Crystal record: Mn2Al3Si2 (Pnma)

The starting structure is that of Ru2Zn3Sn2 (Pnma), with Ru replaced by Mn, Sn replaced by Si, and Zn replaced by Al.

Method
VASP relaxed the atoms and the lattice in PBE, with PBE PAW potentials (Al, Si, Mn_pv), a 520 eV cutoff, Gaussian smearing of 0.1 eV and 4×7×2 k-points along the computed cell's own vectors. The spins are collinear and spin–orbit coupling is left out, so no moment has an orbital part. An atom's moment is the part within a sphere round it, so the atoms' moments needn't add up to the cell's. In a test, such moments on V to Ni lay typically 0.2 to 0.4 μB from measured ordered moments. In a test, a search of spin orders like the one below ended with antiparallel spins for three in four known antiferromagnets, and with parallel ones for seven in eight ferromagnets.

Computing times, on virtual CPUs of a shared server
Method | k-points | Work | Runs | Total CPU time
PBE (VASP) | 4×7×2 | 1 cell of 28 atoms, relaxed | 8 | 5.9 h
A total includes any relaxation, mostly from another method's geometry, and further runs for band edges, spin states, other properties or references, whose cells and meshes can differ.

The PBE formation energy is against the pure elements, each relaxed by the same method, and has no fitted corrections. In a test on known compounds, such values lay typically 0.05 eV per atom from measured enthalpies, and over 0.18 in one case of ten. It doesn't show whether the crystal is stable against other compounds.

Structure
The crystal is orthorhombic (Pnma). Its 28-atom cell in extended XYZ format, in Å:
28
Lattice="7.6396 0 0 0 4.145 0 0 0 11.9097" pbc="T T T"
Al 7.536 1.036 6.731
Al 3.716 1.036 11.134
Al 0.104 3.109 5.179
Al 3.924 3.109 0.776
Al 2.591 1.036 7.046
Al 6.411 1.036 10.819
Al 5.049 3.109 4.864
Al 1.229 3.109 1.091
Al 4.766 1.036 8.752
Al 0.946 1.036 9.112
Al 2.874 3.109 3.157
Al 6.694 3.109 2.797
Si 1.084 1.036 3.51
Si 4.904 1.036 2.445
Si 6.555 3.109 8.399
Si 2.736 3.109 9.465
Si 5.105 1.036 6.293
Si 1.285 1.036 11.572
Si 2.535 3.109 5.617
Si 6.355 3.109 0.338
Mn 3.454 1.036 4.507
Mn 7.274 1.036 1.447
Mn 4.186 3.109 7.402
Mn 0.366 3.109 10.462
Mn 6.481 1.036 4.306
Mn 2.661 1.036 1.649
Mn 1.159 3.109 7.603
Mn 4.978 3.109 10.261

Spin moments in μB, in the same order of atoms:
PBE: 0.00 0.00 0.00 0.00 −0.02 −0.02 −0.02 −0.02 −0.01 −0.01 −0.01 −0.01 −0.01 −0.01 −0.01 −0.01 −0.02 −0.02 −0.02 −0.02 1.55 1.55 1.55 1.55 0.37 0.37 0.37 0.37

Results
Net spin moment of the 28-atom cell: PBE gives 7.73 μB
Formation energy: PBE gives −0.185 eV/atom
Volume: PBE gives 13.47 Å³ per atom

In PBE the state given has parallel spins, and no gap or one of under 0.1 eV. Its spins started with sizes of 4 μB on Mn. The crystal was first relaxed from a start with parallel spins, and two other patterns of signs were then tried at that geometry. The first state is the one given. The nearest other had antiparallel spins that cancel, and lay 51 meV per atom of Mn above it. An order that wasn't tried may lie lower. The relaxation kept the symmetry of the atoms and their starting spins. Any distortions of under 0.02 Å were then averaged out.